Sr3CrGaO6 (R-3c)

The starting structure is that of Sr3InNiO6 (R-3c), with Ni replaced by Cr, and In replaced by Ga.

Method
VASP relaxed the atoms and the lattice in PBE+U, with PBE PAW potentials (O, Cr_pv, Ga_d, Sr_sv), a 520 eV cutoff, Gaussian smearing of 0.05 eV, U = 3.7 eV on Cr d and 4×4×4 k-points along the computed cell's own vectors. r2SCAN was run once at that geometry, with no U, from the same starting spins. Its potential for Cr has the 3p shell in the core. The spins are collinear and spin–orbit coupling is left out, so no moment has an orbital part. An atom's moment is the part within a sphere round it, so the atoms' moments needn't add up to the cell's. In a test, such moments on V to Ni lay typically 0.2 to 0.4 μB from measured ordered moments. In a test, a search of spin orders like the one below ended with antiparallel spins for three in four known antiferromagnets, and with parallel ones for seven in eight ferromagnets.

Computing times, on virtual CPUs of a shared server
Method | k-points | Work | Runs | Total CPU time
PBE+U (VASP) | 4×4×4 | 1 cell of 22 atoms, relaxed | 4 | 69 min
r2SCAN (VASP) | 4×4×4 | 1 cell of 22 atoms, fixed geometry | 1 | 32 min
A total includes any relaxation, mostly from another method's geometry, and further runs for band edges, spin states, other properties or references, whose cells and meshes can differ.

The PBE+U formation energy is against the pure elements, each relaxed by the same method but with no U on Cr. It includes the fitted corrections of Wang et al. (2021) that the Materials Project uses: −0.687 eV for each O and −1.999 eV for each Cr. In a test on known compounds, such values lay typically 0.05 eV per atom from measured enthalpies, and over 0.18 in one case of ten. It doesn't show whether the crystal is stable against other compounds.

Results
Property | Method and value
Net spin moment of the 22-atom cell | PBE+U gives 0.00 μB, r2SCAN gives 0.00 μB
Formation energy | PBE+U gives −2.777 eV/atom
Volume | PBE+U gives 13.60 Å³ per atom

In PBE+U the state given has antiparallel spins that cancel, and a gap at the computed k-points. Its spins started with sizes of 4 μB on Cr. The crystal was first relaxed from a start with parallel spins, and one other pattern of signs was then tried at that geometry. That lay 7 meV per atom of Cr below the first state, so it was relaxed in its turn and is the one given. The first had parallel spins, with a net moment of 6.00 μB for this cell. So small a difference leaves the true order open. The relaxation kept the symmetry of the atoms and their starting spins. Any distortions of under 0.02 Å were then averaged out.

Structure
The crystal is trigonal (R-3c). Its 22-atom cell in extended XYZ format, in Å:
22
Lattice="4.8704 2.812 3.6402 -4.8704 2.812 3.6402 0 -5.6239 3.6402" pbc="T T T"
O -3.328 -2.981 5.983
O -0.918 4.373 5.983
O 4.246 -1.392 5.983
O 0.625 1.42 4.163
O 0.918 -1.251 4.163
O -1.542 -0.169 4.163
O 3.328 2.981 4.937
O 0.918 -4.373 4.937
O -4.246 1.392 4.937
O -0.625 -1.42 6.757
O -0.918 1.251 6.757
O 1.542 0.169 6.757
Cr 0 0 0
Cr 0 0 5.46
Ga 0 0 8.19
Ga 0 0 2.73
Sr -1.304 -2.812 4.55
Sr -1.783 2.535 4.55
Sr 3.087 0.277 4.55
Sr 1.783 -2.535 6.37
Sr -3.087 -0.277 6.37
Sr 1.304 2.812 6.37

Spin moments in μB, in the same order of atoms:
PBE+U: −0.02 −0.02 −0.02 0.02 0.02 0.02 −0.02 −0.02 −0.02 0.02 0.02 0.02 2.90 −2.90 0.00 0.00 0.00 0.00 0.00 0.00 0.00 0.00
r2SCAN: −0.01 −0.01 −0.01 0.01 0.01 0.01 −0.01 −0.01 −0.01 0.01 0.01 0.01 2.83 −2.83 0.00 0.00 0.00 0.00 0.00 0.00 0.00 0.00